Crystal record: Cs2MnZnF6 (P4/mmm)

The starting structure is that of K2MgCuF6 (P4/mmm), with Mg replaced by Mn, Cu replaced by Zn, and K replaced by Cs.

VASP relaxed the atoms and the lattice in PBE+U, with PBE PAW potentials (F, Mn_pv, Zn, Cs_sv), a 520 eV cutoff, Gaussian smearing of 0.05 eV, U = 3.9 eV on Mn d and 4×4×3 k-points along the computed cell's own vectors. r2SCAN was run once at that geometry, with no U, from the same starting spins. The spins are collinear and spin–orbit coupling is left out, so no moment has an orbital part. An atom's moment is the part within a sphere round it, so the atoms' moments needn't add up to the cell's. In a test, such moments on V to Ni lay typically 0.2 to 0.4 μB from measured ordered moments. In a test, a search of spin orders like the one below ended with antiparallel spins for three in four known antiferromagnets, and with parallel ones for seven in eight ferromagnets.

Computing times, on virtual CPUs of a shared Intel Xeon server
Method | k-points | Work | Runs | Total CPU time
PBE+U (VASP) | 4×4×3 | 1 cell of 20 atoms, relaxed | 8 | 98 min
r2SCAN (VASP) | 4×4×3 | 1 cell of 20 atoms, fixed geometry | 1 | 45 min
A total includes any relaxation, mostly from another method's geometry, and further runs for band edges, spin states, other properties or references, whose cells and meshes can differ.

The PBE+U formation energy is against the pure elements, each relaxed by the same method but with no U on Mn. It includes the fitted corrections of Wang et al. (2021) that the Materials Project uses: −0.462 eV for each F and −1.668 eV for each Mn. In a test on known compounds, such values lay typically 0.05 eV per atom from measured enthalpies, and over 0.18 in one case of ten. It doesn't show whether the crystal is stable against other compounds.

The crystal is tetragonal (P4/mmm). Its 20-atom cell in extended XYZ format, in Å:
20
Lattice="-4.3528 -4.3528 0 -4.3528 4.3528 0 0 0 -8.6634" pbc="T T T"
F 0 0 -6.58
F 0 0 -2.083
F -4.353 -2.176 0
F -4.353 -2.176 -4.332
F -6.529 0 0
F -6.529 0 -4.332
F -4.353 0 -6.58
F -4.353 0 -2.083
F -4.353 2.176 0
F -4.353 2.176 -4.332
F -2.176 0 0
F -2.176 0 -4.332
Mn 0 0 -4.332
Mn -4.353 0 -4.332
Zn 0 0 0
Zn -4.353 0 0
Cs -2.176 -2.176 -6.541
Cs -2.176 -2.176 -2.122
Cs -2.176 2.176 -6.541
Cs -2.176 2.176 -2.122

Spin moments in μB, in the same order of atoms:
PBE+U: 0.01 0.01 0.00 0.00 0.00 0.00 −0.01 −0.01 0.00 0.00 0.00 0.00 4.67 −4.67 0.00 0.00 0.00 0.00 0.00 0.00
r2SCAN: 0.02 0.02 0.00 0.00 0.00 0.00 −0.02 −0.02 0.00 0.00 0.00 0.00 4.61 −4.61 0.01 −0.01 0.00 0.00 0.00 0.00

Property | Method and value
Net spin moment of the 20-atom cell | PBE+U gives 0.00 μB, r2SCAN gives 0.00 μB
Formation energy | PBE+U gives −2.876 eV/atom
Volume | PBE+U gives 16.41 Å³ per atom

In PBE+U the state given has antiparallel spins that cancel, and a gap at the computed k-points. Its spins started with sizes of 5 μB on Mn. The cell was doubled to hold this order. The crystal was first relaxed from a start with parallel spins, and two other patterns of signs were then tried at that geometry. The lower lay 10 meV per atom of Mn below the first state, so it was relaxed in its turn and is the one given. The first had parallel spins, with a net moment of 10.00 μB for this cell. So small a difference leaves the true order open. The relaxation kept the symmetry of the atoms and their starting spins. Any distortions of under 0.02 Å were then averaged out.